Crystal record: ScPO4 (P2/c)

This crystal was derived from YBiO4 (P2/c; itself a constructed crystal) by replacing Y by Sc, then replacing Bi by P.

We optimised the atoms and lattice with plane-wave r2SCAN in our DFT code, keeping the symmetry. We then ran the hybrid HSE06 (our DFT code) on the result. For comparison we relaxed it with PBEsol (our DFT code) and the machine-learned potential SevenNet-l3i5+D3(BJ).

Computing times, on virtual CPUs of a shared AMD EPYC server
Method | k-points | One run
r2SCAN (our DFT code) | 6×5×5 | 36 s on 1 CPU
PBEsol (our DFT code) | 6×5×5 | 28 s on 1 CPU
TPSS (VASP) | 6×5×5 | not given
HSE06 (our DFT code) | 3×3×3 | 33 s on 1 CPU
r2SCAN0 (our DFT code) | 3×3×3 | 43 s on 1 CPU
HSE06+BSE (VASP) | 5×4×5 | not given
SevenNet-l3i5+D3(BJ) | n/a | under 1 s on 1 CPU
One run is the wall time to compute the 12-atom cell from scratch, at fixed geometry with those k-points, plus any analysis of its bands, orbitals and charges, which differs between methods. The time of a method with +BSE in its name includes its semilocal bands and screening, but not the run whose gap it borrows.

The formation energy's elemental references include orthorhombic P.

The crystal is monoclinic, P2/c (No. 13), with a = 4.580 Å, b = 5.210 Å, c = 4.705 Å, β = 95.4°. Its sites are O 4g (0.262, 0.138, 0.119), 4g (0.299, 0.595, 0.042); Sc 2e (0, 0.191, 3/4); P 2f (1/2, 0.344, 1/4). Sc has 6 O at 2.03 to 2.21 Å; P has 6 O at 1.61 to 1.83 Å.

At 0 K, r2SCAN finds no imaginary vibration at the zone centre, though SevenNet-l3i5+D3(BJ) finds almost no stiffness against one strain.

Band gap (eV): r2SCAN gives 3.95, HSE06 gives 5.30, PBEsol gives 3.39
Formation energy (eV/atom): r2SCAN gives −2.775, PBEsol gives −2.675, SevenNet-l3i5+D3(BJ) gives −2.617
Volume per atom (Å³): r2SCAN gives 9.32, PBEsol gives 9.27, SevenNet-l3i5+D3(BJ) gives 9.42
Mean static permittivity: r2SCAN gives 21.2, PBEsol gives 22.6
Bulk modulus (GPa): PBEsol gives 204
Harmonic-mean hole mass (m_e): r2SCAN gives 1.94, PBEsol gives 1.87
Long-wavelength refractive index: r2SCAN gives 2.03, PBEsol gives 2.12

In r2SCAN the gap is indirect; the valence edge is mainly O p; the conduction edge is mainly Sc d. Excitons were added by the Bethe-Salpeter equation (HSE06+BSE, in VASP), on PBEsol bands moved rigidly to the gap of HSE06. In tests, such excitons' binding energies lay up to 35% above those of published calculations. The ions are held still. In a polar crystal their screening weakens the real binding, at times severalfold if it is well under 1 eV. The equation's k-mesh and limited bands can put its refractive index 5% off, or 10% near the absorption edge. HSE06's gap is often 1 to 3 eV too narrow in a wide-gap crystal, and about 1 eV in a thin film, which puts the excitons too low by as much, and an index up to 15% too high. In HSE06+BSE, the lowest direct exciton's binding energy is 0.73 eV, the lowest bright exciton's energy is 4.99 eV and the mean refractive index at 589 nm is 2.09. The binding energy counts from the smallest direct gap, and that exciton is bright.

A sample of this composition has been made, with a cell that fits I41/amd (Spassky et al., 2022).